Relaxed structures: La3Rh2AgIn3

Films of La3Rh2AgIn3 with (10-10) faces were cut to different thicknesses. Each has the bulk's composition, and bare surfaces. Indices refer to the conventional cell of the ordered crystal (P-62m). The in-plane lattice was held at the bulk's, and all atoms relaxed.

La3Rh2AgIn3 (P-62m), relaxed in PBEsol:
{"group": "P-62m", "cell": {"a": 7.556, "c": 4.205}, "sites": [["Ag", "1a", 0, 0, 0], ["In", "3g", 0, 0.7482, 0.5], ["La", "3f", 0, 0.4211, 0], ["Rh", "2d", "1/3", "2/3", 0.5]]}

La3Rh2AgIn3 (P-62m), relaxed in r2SCAN+rVV10:
{"group": "P-62m", "cell": {"a": 7.611, "c": 4.231}, "sites": [["Ag", "1a", 0, 0, 0], ["In", "3g", 0, 0.7493, 0.5], ["La", "3f", 0, 0.4215, 0], ["Rh", "2d", "1/3", "2/3", 0.5]]}

The (10-10) surface of La3Rh2AgIn3 (P-62m), 6.5 Å film, relaxed in r2SCAN:
9
Lattice="4.2473 0 0 0 7.6567 0 0 0 18.5111" pbc="T T F"
La 0 1.823 6.576
Rh 2.124 0.164 7.284
In 2.124 4.917 7.322
In 2.124 2.056 9.256
Ag 0 3.88 9.256
La 0 7.053 9.256
Rh 2.124 0.164 11.227
In 2.124 4.917 11.189
La 0 1.823 11.935

The (10-10) surface of La3Rh2AgIn3 (P-62m), 6.5 Å film, relaxed in PBEsol:
9
Lattice="4.2049 0 0 0 7.5562 0 0 0 18.5111" pbc="T T F"
La 0 1.804 6.609
Rh 2.102 0.149 7.298
In 2.102 4.853 7.354
In 2.102 2.032 9.256
Ag 0 3.835 9.256
La 0 6.969 9.256
Rh 2.102 0.149 11.213
In 2.102 4.853 11.157
La 0 1.804 11.902

The (10-10) surface of La3Rh2AgIn3 (P-62m), 6.5 Å film, relaxed in r2SCAN+rVV10:
9
Lattice="4.2305 0 0 0 7.6113 0 0 0 18.5111" pbc="T T F"
La 0 1.82 6.581
Rh 2.115 0.155 7.294
In 2.115 4.882 7.333
In 2.115 2.049 9.256
Ag 0 3.862 9.256
La 0 7.016 9.256
Rh 2.115 0.155 11.217
In 2.115 4.882 11.178
La 0 1.82 11.93

The (10-10) surface of La3Rh2AgIn3 (P-62m), 13.1 Å film, relaxed in r2SCAN:
18
Lattice="4.2473 0 0 0 7.6567 0 0 0 25.0548" pbc="T T F"
La 0 1.701 6.538
In 2.124 4.949 7.234
Rh 2.124 0.125 7.312
Ag 0 3.872 9.032
In 2.124 2.019 9.274
La 0 7.089 9.337
In 2.124 4.786 10.827
Rh 2.124 7.64 11.447
La 0 2.276 11.994
La 0 6.104 13.061
Rh 2.124 3.811 13.608
In 2.124 0.957 14.228
La 0 3.261 15.717
In 2.124 5.847 15.781
Ag 0 0.043 16.023
Rh 2.124 3.953 17.743
In 2.124 1.121 17.821
La 0 5.529 18.517

The (10-10) surface of La3Rh2AgIn3 (P-62m), 13.1 Å film, relaxed in PBEsol:
18
Lattice="4.2049 0 0 0 7.5562 0 0 0 25.0548" pbc="T T F"
La 0 1.698 6.623
In 2.102 4.878 7.324
Rh 2.102 0.114 7.371
Ag 0 3.819 9.09
In 2.102 1.987 9.325
La 0 6.998 9.38
In 2.102 4.723 10.855
Rh 2.102 7.544 11.461
La 0 2.243 12.004
La 0 6.021 13.051
Rh 2.102 3.766 13.594
In 2.102 0.945 14.2
La 0 3.219 15.675
In 2.102 5.765 15.73
Ag 0 0.041 15.965
In 2.102 1.1 17.731
Rh 2.102 3.892 17.683
La 0 5.476 18.432

The (10-10) surface of La3Rh2AgIn3 (P-62m), 13.1 Å film, relaxed in r2SCAN+rVV10:
18
Lattice="4.2305 0 0 0 7.6113 0 0 0 25.0548" pbc="T T F"
La 0 1.707 6.563
Rh 2.115 0.116 7.339
In 2.115 4.905 7.263
Ag 0 3.849 9.063
In 2.115 2.008 9.292
La 0 7.047 9.346
In 2.115 4.758 10.835
Rh 2.115 7.6 11.454
La 0 2.26 12
La 0 6.066 13.055
Rh 2.115 3.794 13.601
In 2.115 0.952 14.22
La 0 3.241 15.708
In 2.115 5.814 15.763
Ag 0 0.043 15.992
Rh 2.115 3.922 17.716
In 2.115 1.1 17.792
La 0 5.513 18.492

The (10-10) surface of La3Rh2AgIn3 (P-62m), 19.6 Å film, relaxed in r2SCAN:
27
Lattice="4.2473 0 0 0 7.6567 0 0 0 31.5985" pbc="T T F"
La 0 1.694 6.5
In 2.124 4.93 7.195
Rh 2.124 0.113 7.271
Ag 0 3.854 8.987
In 2.124 2.002 9.235
La 0 7.073 9.292
In 2.124 4.769 10.767
Rh 2.124 7.618 11.392
La 0 2.278 11.954
La 0 6.051 13.008
Rh 2.124 3.865 13.569
In 2.124 1 14.128
Ag 0 0.023 15.799
La 0 3.258 15.799
In 2.124 5.763 15.799
In 2.124 1 17.471
Rh 2.124 3.865 18.029
La 0 6.051 18.59
La 0 2.278 19.645
Rh 2.124 7.618 20.207
In 2.124 4.769 20.832
La 0 7.073 22.307
In 2.124 2.002 22.364
Ag 0 3.854 22.612
Rh 2.124 0.113 24.328
In 2.124 4.93 24.404
La 0 1.694 25.099

The (10-10) surface of La3Rh2AgIn3 (P-62m), 19.6 Å film, relaxed in PBEsol:
27
Lattice="4.2049 0 0 0 7.5562 0 0 0 31.5985" pbc="T T F"
La 0 1.695 6.627
In 2.102 4.861 7.322
Rh 2.102 0.105 7.372
Ag 0 3.804 9.09
In 2.102 1.971 9.329
La 0 6.983 9.374
In 2.102 4.711 10.841
Rh 2.102 7.525 11.452
La 0 2.246 12.008
La 0 5.971 13.045
Rh 2.102 3.807 13.602
In 2.102 0.983 14.147
Ag 0 0.017 15.799
La 0 3.209 15.799
In 2.102 5.678 15.799
In 2.102 0.983 17.452
Rh 2.102 3.807 17.997
La 0 5.971 18.553
La 0 2.246 19.59
Rh 2.102 7.525 20.147
In 2.102 4.711 20.758
La 0 6.983 22.224
In 2.102 1.971 22.27
Ag 0 3.804 22.509
Rh 2.102 0.105 24.226
In 2.102 4.861 24.276
La 0 1.695 24.971

The (10-10) surface of La3Rh2AgIn3 (P-62m), 19.6 Å film, relaxed in r2SCAN+rVV10:
27
Lattice="4.2305 0 0 0 7.6113 0 0 0 31.5985" pbc="T T F"
La 0 1.698 6.542
In 2.115 4.887 7.24
Rh 2.115 0.104 7.316
Ag 0 3.829 9.035
In 2.115 1.989 9.273
La 0 7.029 9.318
In 2.115 4.74 10.794
Rh 2.115 7.576 11.422
La 0 2.262 11.979
La 0 6.018 13.022
Rh 2.115 3.845 13.585
In 2.115 0.994 14.141
Ag 0 0.027 15.799
La 0 3.244 15.799
In 2.115 5.736 15.799
In 2.115 0.994 17.457
Rh 2.115 3.845 18.013
La 0 6.018 18.577
La 0 2.262 19.62
Rh 2.115 7.576 20.176
In 2.115 4.74 20.804
In 2.115 1.989 22.326
La 0 7.029 22.281
Ag 0 3.829 22.564
Rh 2.115 0.104 24.283
In 2.115 4.887 24.359
La 0 1.698 25.057
